Orthorhombic TiFe2Si3 from first principles

TiFe2Si3 was modelled from MnFe2Ge3 (Cmmm) by replacing Ge by Si, then replacing Mn by Ti.

The geometry is from PBEsol (VASP, 500 eV cutoff) under symmetry constraints. Single-point runs followed with the hybrid HSE06 (our DFT code). Values from the machine-learned potential PET-OMat-S and MS-B86bl (VASP) follow a separate relaxation.

Computing times, on virtual CPUs of a shared AMD EPYC server
Method | k-points | One run
PBEsol (VASP) | 9×9×10 | not given
MS-B86bl (VASP) | 9×9×10 | not given
r2SCAN (our DFT code) | 9×9×10 | 38 s on 1 CPU
HSE06 (our DFT code) | 7×7×8 | 33 s on 4 CPUs
HSE12s (our DFT code) | 7×7×8 | 40 s on 4 CPUs
RPA@PBEsol (VASP) | n/a | not given
PET-OMat-S | n/a | under 1 s on 1 CPU
PBEsol+DMFT (w2dynamics) | 10×10×10 | not given
One run is the wall time to compute the 6-atom cell from scratch, at fixed geometry with those k-points, plus any analysis of its bands, orbitals and charges, which differs between methods. The RPA's time for a cell covers about twenty starts of its program, on the primitive cell and several k-meshes, which count as one run. DMFT's k-points and times are for primitive cells, which can have fewer atoms, and one run covers its bands and all the iterations of its loop.

The properties listed below are for a state with no moment on Fe. HSE06 tends to make a metal's bands too wide and its moments too large, so a GGA is often nearer to measurement. MS-B86bl is a meta-GGA “made simple”, meant for molecules on metals. The density of states is a broadened average over interpolated bands, and can be 20% or more from the value at the Fermi level itself.

The crystal is orthorhombic (Cmmm). Its primitive cell in POSCAR format:
TiFe2Si3
1.0
2.6067 -4.0909 0
2.6067 4.0909 0
0 0 3.862
Ti Fe Si
1 2 3
Direct
0 0 0
0 0.5 0
0.5 0 0
0.5 0.5 0
0.7935 0.2065 0.5
0.2065 0.7935 0.5

Property | PBEsol | HSE06 | PET-OMat-S | MS-B86bl
Formation energy (eV/atom) | −0.390 | n/a | −0.321 | −0.197
Volume per atom (Å³) | 13.73 | n/a | 14.01 | 13.94
Bulk modulus (GPa) | 171 | n/a | 165 | n/a
Density of states at E_F (states/eV per atom) | 0.66 | 0.39 | n/a | 0.63
Shear modulus (GPa) | 85 | n/a | 85 | n/a
Debye temperature from elasticity (K) | 577 | n/a | 579 | n/a
Highest phonon at Γ (cm⁻¹) | 454 | n/a | 447 | n/a

It has no band gap in PBEsol, and the states at the Fermi level are mainly Fe d. It has none in HSE06 or HSE12s either. Dynamical mean-field theory (PBEsol+DMFT in w2dynamics; U = 6.6 eV and J = 0.82 eV on Fe d; U = 3.7 eV and J = 0.57 eV on Ti d) describes the paramagnet at 600 K. Such results depend on U and J. The paramagnet is a Fermi liquid. It has a mass enhancement of 1.2 and no large unscreened d moment.

At 0 K, PBEsol finds no imaginary vibration at the zone centre, though PET-OMat-S finds it unstable, with imaginary vibration in a supercell of 48 atoms (down to 63i cm⁻¹). The RPA's numerical error is about 5 meV per atom in a crystal with a clear gap and 15 in one without (40 in a magnetic metal), or at times three times that, so it doesn't resolve smaller differences. Its formation energies count from magnetic elements whose own energies can be 0.1 to 0.2 eV per atom off. In RPA@PBEsol (VASP), at the PBEsol geometry and so with some strain energy, this crystal's formation energy from the elements is −0.175 eV/atom.